Relaxed structures: In6NPAs4

In In6NPAs4, one As atom in 8 (site 2 of 4) was replaced by Si, Se or Te. All runs used one cell of 24 atoms, in which the atoms and the lattice relaxed.

In6NPAs4 (Pm), relaxed in r2SCAN+D3(BJ)+SOC:
{"group": "Pm", "cell": {"a": 5.796, "b": 4.134, "c": 12.565, "beta": 90.02}, "sites": [["As", "1a", 0.0051, 0, 0.6694], ["As", "1a", 0.994, 0, 0.3149], ["As", "1b", 0.4992, 0.5, 0.8486], ["As", "1b", 0.4996, 0.5, 0.4868], ["In", "1a", 0.6797, 0, 0.1621], ["In", "1a", 0.7698, 0, 0.4941], ["In", "1a", 0.7701, 0, 0.8452], ["In", "1b", 0.254, 0.5, 0.027], ["In", "1b", 0.2697, 0.5, 0.3038], ["In", "1b", 0.2724, 0.5, 0.6675], ["N", "1b", 0.4916, 0.5, 0.1629], ["P", "1a", 0.9948, 0, 0.0176]]}

In6NPAs4 (Pm), relaxed in HSE06:
{"group": "Pm", "cell": {"a": 5.825, "b": 4.152, "c": 12.607, "beta": 90.02}, "sites": [["As", "1a", 0.0052, 0, 0.6694], ["As", "1a", 0.9945, 0, 0.3152], ["As", "1b", 0.4995, 0.5, 0.8485], ["As", "1b", 0.4999, 0.5, 0.4869], ["In", "1a", 0.6814, 0, 0.1621], ["In", "1a", 0.769, 0, 0.4942], ["In", "1a", 0.7696, 0, 0.8452], ["In", "1b", 0.2544, 0.5, 0.0272], ["In", "1b", 0.2701, 0.5, 0.3036], ["In", "1b", 0.2714, 0.5, 0.6675], ["N", "1b", 0.4901, 0.5, 0.1629], ["P", "1a", 0.995, 0, 0.0173]]}

Si substituting for As (site 2 of 4) in In6NPAs4 (Pm), 1 in 8, relaxed in r2SCAN:
24
Lattice="5.9056 -4.0771 0.0015 -5.9056 -4.0771 -0.0015 -0.0031 4.0771 -12.6345" pbc="T T T"
As -2.984 -2.039 -10.718
As 2.91 -2.039 -10.727
In -1.356 0.006 -10.68
In 4.549 -0.006 -10.679
As 0.02 -4.053 -8.472
As 0.02 -0.024 -8.472
In -4.309 -2.039 -8.432
In 1.671 -2.039 -8.386
In -1.328 -4.128 -6.241
As -2.955 -2.039 -6.15
In -1.328 0.051 -6.241
Si 2.935 -2.039 -6.148
As -0.048 -4.045 -3.968
As -0.048 -0.032 -3.968
In 1.677 -2.039 -3.882
In -4.329 -2.039 -3.841
In -1.893 -4.079 -2.05
N -3.026 -2.039 -2.065
In 4.013 -4.075 -2.049
N 2.889 -2.039 -2.036
In 1.499 -6.116 -0.351
In 1.497 -2.039 -0.346
P -0.054 -4.076 -0.22
P -0.054 -0.001 -0.22

Si substituting for As (site 2 of 4) in In6NPAs4 (Pm), 1 in 8, relaxed in PBEsol:
24
Lattice="5.8884 -4.053 0.0001 -5.8884 -4.053 -0.0001 -0.0001 4.053 -12.5794" pbc="T T T"
As -2.975 -2.027 -10.671
As 2.902 -2.027 -10.686
In -1.346 0.006 -10.642
In 4.542 -0.006 -10.642
As 0.024 -4.025 -8.438
In -4.29 -2.027 -8.39
In 1.678 -2.027 -8.351
As 0.024 -0.028 -8.438
In -1.317 -4.107 -6.214
In -1.317 0.054 -6.214
As -2.941 -2.027 -6.117
Si 2.927 -2.027 -6.114
As -0.05 -4.018 -3.943
In 1.674 -2.027 -3.857
As -0.05 -0.035 -3.943
In -4.317 -2.027 -3.822
N -3.015 -2.027 -2.054
In -1.898 -4.055 -2.039
In 3.991 -4.051 -2.039
N 2.885 -2.027 -2.022
In 1.489 -6.08 -0.354
In 1.49 -2.027 -0.344
P -0.054 -4.052 -0.229
P -0.054 -0.001 -0.229

Si substituting for As (site 2 of 4) in In6NPAs4 (Pm), 1 in 8, relaxed in r2SCAN+D3(BJ)+SOC:
24
Lattice="5.878 -4.0535 0.0023 -5.878 -4.0535 -0.0023 -0.0048 4.0535 -12.575" pbc="T T T"
As -2.974 -2.027 -10.671
As 2.892 -2.027 -10.679
In -1.35 0.006 -10.631
In 4.528 -0.006 -10.628
As 0.019 -4.028 -8.433
In -4.285 -2.027 -8.392
As 0.019 -0.025 -8.433
In 1.666 -2.027 -8.347
In -1.319 -4.106 -6.211
In -1.319 0.053 -6.211
As -2.941 -2.027 -6.119
Si 2.92 -2.027 -6.118
As -0.049 -4.02 -3.946
In 1.67 -2.027 -3.864
As -0.049 -0.033 -3.946
In -4.31 -2.027 -3.825
N -3.009 -2.027 -2.056
In -1.889 -4.055 -2.04
In 3.989 -4.052 -2.038
N 2.879 -2.027 -2.025
In 1.489 -6.08 -0.349
In 1.488 -2.027 -0.344
P -0.056 -4.053 -0.223
P -0.056 -0.001 -0.223

Se substituting for As (site 2 of 4) in In6NPAs4 (Pm), 1 in 8, relaxed in r2SCAN:
24
Lattice="5.8442 -4.1823 -0.0059 -5.8442 -4.1823 0.0059 0.0129 4.1823 -12.645" pbc="T T T"
As -2.887 -2.091 -10.726
As 2.968 -2.091 -10.744
In -1.318 -0.008 -10.715
In 4.526 0.008 -10.721
In 1.549 -2.091 -8.553
As 0.052 -4.21 -8.464
In -4.206 -2.091 -8.464
As 0.052 0.027 -8.464
In -1.279 -4.106 -6.231
As -2.929 -2.091 -6.161
Se 2.939 -2.091 -6.194
In -1.279 -0.076 -6.231
As -0.036 -4.213 -3.958
As -0.036 0.031 -3.958
In -4.239 -2.091 -3.815
In 1.501 -2.091 -3.748
N 2.857 -2.091 -2.06
In -1.947 -4.179 -2.022
In 3.897 -4.186 -2.028
N -2.975 -2.091 -2.043
In 1.477 -6.274 -0.349
In 1.484 -2.091 -0.33
P -0.021 -4.181 -0.235
P -0.021 -0.001 -0.235

Se substituting for As (site 2 of 4) in In6NPAs4 (Pm), 1 in 8, relaxed in PBEsol:
24
Lattice="5.8172 -4.1574 -0.0058 -5.8172 -4.1574 0.0058 0.0125 4.1574 -12.6121" pbc="T T T"
As -2.878 -2.079 -10.711
As 2.951 -2.079 -10.722
In -1.308 -0.008 -10.691
In 4.51 0.008 -10.697
In 1.548 -2.079 -8.52
As 0.045 -4.187 -8.445
In -4.181 -2.079 -8.446
As 0.045 0.03 -8.445
In -1.273 -4.084 -6.213
Se 2.92 -2.079 -6.161
In -1.273 -0.073 -6.213
As -2.925 -2.079 -6.14
As -0.043 -4.191 -3.939
As -0.043 0.033 -3.939
In -4.218 -2.079 -3.8
In 1.498 -2.079 -3.743
N 2.853 -2.079 -2.054
In -1.933 -4.154 -2.014
In 3.885 -4.16 -2.02
N -2.951 -2.079 -2.036
In 1.472 -6.236 -0.35
In 1.473 -2.079 -0.337
P -0.024 -4.157 -0.243
P -0.024 0 -0.243

Se substituting for As (site 2 of 4) in In6NPAs4 (Pm), 1 in 8, relaxed in r2SCAN+D3(BJ)+SOC:
24
Lattice="5.8095 -4.1615 -0.0056 -5.8095 -4.1615 0.0056 0.0122 4.1615 -12.5886" pbc="T T T"
As -2.872 -2.081 -10.682
As 2.948 -2.081 -10.696
In -1.308 -0.007 -10.669
In 4.501 0.007 -10.674
In 1.54 -2.081 -8.513
As 0.048 -4.19 -8.426
In -4.178 -2.081 -8.427
As 0.048 0.029 -8.426
In -1.272 -4.087 -6.201
Se 2.916 -2.081 -6.163
In -1.272 -0.075 -6.201
As -2.917 -2.081 -6.132
As -0.038 -4.193 -3.937
As -0.038 0.031 -3.937
In -4.212 -2.081 -3.797
In 1.494 -2.081 -3.735
N 2.847 -2.081 -2.052
In -1.939 -4.158 -2.013
In 3.871 -4.165 -2.019
N -2.95 -2.081 -2.033
In 1.469 -6.242 -0.347
In 1.476 -2.081 -0.33
P -0.021 -4.16 -0.238
P -0.021 -0.001 -0.238

Se substituting for As (site 2 of 4) in In6NPAs4 (Pm), 1 in 8, relaxed in HSE06:
24
Lattice="5.8373 -4.1778 -0.0061 -5.8373 -4.1778 0.0061 0.0132 4.1778 -12.6442" pbc="T T T"
As -2.884 -2.089 -10.721
As 2.966 -2.089 -10.748
In -1.314 -0.008 -10.717
In 4.524 0.008 -10.723
In 1.555 -2.089 -8.554
As 0.055 -4.203 -8.465
In -4.2 -2.089 -8.459
As 0.055 0.025 -8.465
In -1.276 -4.103 -6.23
As -2.925 -2.089 -6.158
Se 2.94 -2.089 -6.198
In -1.276 -0.075 -6.23
As -0.039 -4.205 -3.952
As -0.039 0.028 -3.952
In -4.236 -2.089 -3.812
In 1.505 -2.089 -3.74
N 2.85 -2.089 -2.054
In -1.949 -4.174 -2.022
In 3.888 -4.182 -2.028
N -2.978 -2.089 -2.045
In 1.475 -6.267 -0.356
In 1.484 -2.089 -0.329
P -0.025 -4.176 -0.242
P -0.025 -0.002 -0.242

Te substituting for As (site 2 of 4) in In6NPAs4 (Pm), 1 in 8, relaxed in r2SCAN:
24
Lattice="5.8734 -4.2045 -0.0043 -5.8734 -4.2045 0.0043 0.0094 4.2045 -12.7231" pbc="T T T"
As 2.984 -2.102 -10.888
As -2.898 -2.102 -10.769
In -1.34 -0.004 -10.795
In 4.534 0.004 -10.799
In 1.508 -2.102 -8.753
As 0.052 -4.24 -8.55
In -4.219 -2.102 -8.505
As 0.052 0.035 -8.55
In -1.203 -4.051 -6.268
In -1.203 -0.154 -6.268
As -2.927 -2.102 -6.202
Te 2.927 -2.102 -6.23
As -0.039 -4.241 -3.951
As -0.039 0.036 -3.951
In -4.248 -2.102 -3.848
In 1.457 -2.102 -3.648
N -2.997 -2.102 -2.068
In -1.972 -4.206 -2.02
In 3.901 -4.203 -2.024
N 2.862 -2.102 -2.006
In 1.467 -6.307 -0.387
In 1.486 -2.102 -0.278
P -0.026 -4.203 -0.236
P -0.026 -0.002 -0.236

Te substituting for As (site 2 of 4) in In6NPAs4 (Pm), 1 in 8, relaxed in PBEsol:
24
Lattice="5.8495 -4.1853 -0.0046 -5.8495 -4.1853 0.0046 0.01 4.1853 -12.6587" pbc="T T T"
As 2.973 -2.093 -10.839
In 4.522 0.004 -10.751
As -2.885 -2.093 -10.724
In -1.328 -0.004 -10.746
In 1.506 -2.093 -8.703
As 0.053 -4.225 -8.508
In -4.193 -2.093 -8.462
As 0.053 0.039 -8.508
In -1.195 -4.035 -6.233
As -2.917 -2.093 -6.164
Te 2.913 -2.093 -6.192
In -1.195 -0.151 -6.233
As -0.043 -4.225 -3.916
As -0.043 0.04 -3.916
In -4.231 -2.093 -3.825
In 1.45 -2.093 -3.634
N -2.978 -2.093 -2.053
In -1.974 -4.187 -2.006
In 3.876 -4.184 -2.011
N 2.857 -2.093 -1.997
In 1.456 -6.278 -0.386
In 1.475 -2.093 -0.283
P -0.026 -4.183 -0.249
P -0.026 -0.002 -0.249

Te substituting for As (site 2 of 4) in In6NPAs4 (Pm), 1 in 8, relaxed in r2SCAN+D3(BJ)+SOC:
24
Lattice="5.838 -4.1831 -0.004 -5.838 -4.1831 0.004 0.0086 4.1831 -12.6665" pbc="T T T"
As 2.964 -2.092 -10.843
In 4.508 0.003 -10.753
As -2.882 -2.092 -10.723
In -1.33 -0.003 -10.749
In 1.5 -2.092 -8.714
As 0.048 -4.22 -8.512
In -4.191 -2.092 -8.467
As 0.048 0.037 -8.512
In -1.194 -4.031 -6.239
As -2.913 -2.092 -6.173
Te 2.903 -2.092 -6.2
In -1.194 -0.152 -6.239
As -0.042 -4.221 -3.929
As -0.042 0.038 -3.929
In -4.221 -2.092 -3.832
In 1.448 -2.092 -3.632
N -2.971 -2.092 -2.059
In -1.965 -4.185 -2.01
In 3.873 -4.181 -2.014
N 2.852 -2.092 -1.996
In 1.458 -6.275 -0.387
In 1.478 -2.092 -0.276
P -0.025 -4.181 -0.239
P -0.025 -0.002 -0.239

Te substituting for As (site 2 of 4) in In6NPAs4 (Pm), 1 in 8, relaxed in HSE06:
24
Lattice="5.8697 -4.2049 -0.0052 -5.8697 -4.2049 0.0052 0.0113 4.2049 -12.696" pbc="T T T"
As 2.989 -2.102 -10.864
In -1.332 -0.005 -10.776
In 4.537 0.005 -10.781
As -2.891 -2.102 -10.745
In 1.519 -2.102 -8.73
As 0.062 -4.237 -8.531
In -4.213 -2.102 -8.485
As 0.062 0.032 -8.531
In -1.199 -4.054 -6.254
In -1.199 -0.151 -6.254
As -2.918 -2.102 -6.187
Te 2.935 -2.102 -6.216
As -0.038 -4.24 -3.936
As -0.038 0.035 -3.936
In -4.248 -2.102 -3.838
In 1.453 -2.102 -3.638
N -3.004 -2.102 -2.064
In -1.989 -4.206 -2.014
In 3.88 -4.204 -2.019
N 2.851 -2.102 -2.003
In 1.464 -6.307 -0.389
In 1.483 -2.102 -0.28
P -0.026 -4.203 -0.244
P -0.026 -0.002 -0.244
